Relaxed structures: InAlO3

In InAlO3, every Al atom was replaced by Sc or Ga. Each began in the structure of InAlO3, and the atoms and the lattice relaxed within its symmetry.

InGaO3 (R-3c), held on the lattice of InAlO3, relaxed in PBE (VASP):
{"group": "R-3c", "cell": {"a": 5.23, "c": 13.019}, "sites": [["Ga", "6b", 0, 0, 0], ["In", "6a", 0, 0, 0.25], ["O", "18e", 0, 0.3901, 0.25]]}
